Relaxed structures: Al2B2SbP3

In Al2B2SbP3, every Al atom was replaced by Sc or In. Each began in the structure of Al2B2SbP3, and the atoms and the lattice relaxed within its symmetry.

Sc2B2SbP3 (Fmm2), held on the lattice of Al2B2SbP3, relaxed in PBEsol (VASP):
{"group": "Fmm2", "cell": {"a": 7.089, "b": 7.254, "c": 10.747}, "sites": [["B", "8c", 0, 0.2252, 0.5093], ["P", "4a", 0, 0, 0.4134], ["P", "8b", 0.25, 0.25, 0.0936], ["Sb", "4a", 0, 0, 0.9023], ["Sc", "8d", 0.2229, 0, 0.2392]]}
